TiRh3Au5 (Imm2)

This crystal was derived from TiRh8 (I4/mmm) by replacing 62.5% of the Rh by Au in an ordered pattern.

VASP relaxed the cell in r2SCAN, with PBE PAW potentials (Ti_sv, Rh_pv, Au), a 450 eV cutoff, Gaussian smearing of 0.1 eV. A copy was also relaxed with PBEsol (Quantum ESPRESSO) and the machine-learned potential PET-OMat-S.

Computing times, on virtual CPUs of a shared Intel Xeon server
Method | k-points | One run
r2SCAN (VASP) | 9×9×9 | not given
r2SCAN (GPAW) | 9×9×9 | 15 min on 8 CPUs
PBEsol (Quantum ESPRESSO) | 9×9×9 | not given
MS-PBEl (VASP) | 9×9×9 | not given
PET-OMat-S | n/a | under 1 s on 1 CPU
One run is the wall time to compute the 9-atom cell from scratch, at fixed geometry with those k-points, plus any analysis of its bands, orbitals and charges, which differs between methods.

The density of states is a broadened average over interpolated bands, and can be 20% or more from the value at the Fermi level itself.

Orthorhombic, Imm2 (No. 44), with a = 3.791 Å, b = 8.769 Å, c = 8.651 Å
Ti 2a (0, 0, 0.014)
Au 4d (0, 0.335, 0.333), 4d (0, 0.333, 0.004), 2a (0, 0, 0.332)
Rh 4d (0, 0.345, 0.653), 2a (0, 0, 0.675)

At 0 K, PET-OMat-S finds no imaginary vibration in a supercell of 72 atoms.

Property | Method and value
Formation energy (eV/atom) | r2SCAN gives −0.174, PBEsol gives −0.169, PET-OMat-S gives −0.163
Volume per atom (Å³) | r2SCAN gives 15.98, PBEsol gives 15.51, PET-OMat-S gives 16.31
Bulk modulus (GPa) | PET-OMat-S gives 162
Density of states within 0.4 eV of E_F (states/eV per atom) | r2SCAN gives 0.72, PBEsol gives 0.76

It has no band gap in r2SCAN, and the states at the Fermi level are mainly Rh d and Au d.